Relaxed structures: TaNbCo6

A uniaxial stress strained TaNbCo6 along [1-100]. Positive strain is tensile. The atoms and the rest of the lattice relaxed, so that the only stress is the imposed one.

TaNbCo6 (P-6m2), +1.2% uniaxial strain along [1-100], relaxed in PBEsol (VASP):
{"group": "Amm2", "cell": {"a": 4.083, "b": 5.077, "c": 8.935}, "sites": [["Co", "2a", 0, 0, 0.843], ["Co", "2b", 0.5, 0, 0.1573], ["Co", "4d", 0, 0.2374, 0.0782], ["Co", "4e", 0.5, 0.238, 0.9217], ["Nb", "2a", 0, 0, 0.332], ["Ta", "2b", 0.5, 0, 0.668]]}

TaNbCo6 (P-6m2), +2.4% uniaxial strain along [1-100], relaxed in PBEsol (VASP):
{"group": "Amm2", "cell": {"a": 4.072, "b": 5.058, "c": 9.041}, "sites": [["Co", "2a", 0, 0, 0.8439], ["Co", "2b", 0.5, 0, 0.1565], ["Co", "4d", 0, 0.2381, 0.0775], ["Co", "4e", 0.5, 0.2387, 0.9223], ["Nb", "2a", 0, 0, 0.3307], ["Ta", "2b", 0.5, 0, 0.6693]]}

TaNbCo6 (P-6m2), +3.6% uniaxial strain along [1-100], relaxed in PBEsol (VASP):
{"group": "Amm2", "cell": {"a": 4.062, "b": 5.039, "c": 9.147}, "sites": [["Co", "2a", 0, 0, 0.845], ["Co", "2b", 0.5, 0, 0.1554], ["Co", "4d", 0, 0.239, 0.0769], ["Co", "4e", 0.5, 0.2396, 0.923], ["Nb", "2a", 0, 0, 0.3292], ["Ta", "2b", 0.5, 0, 0.6708]]}

TaNbCo6 (P-6m2), +3.6% uniaxial strain along [1-100], other dimensions held, relaxed in PBEsol (VASP):
{"group": "Amm2", "cell": {"a": 4.093, "b": 5.098, "c": 9.147}, "sites": [["Co", "2a", 0, 0, 0.8445], ["Co", "2b", 0.5, 0, 0.1558], ["Co", "4d", 0, 0.2381, 0.0773], ["Co", "4e", 0.5, 0.2386, 0.9226], ["Nb", "2a", 0, 0, 0.3303], ["Ta", "2b", 0.5, 0, 0.6697]]}
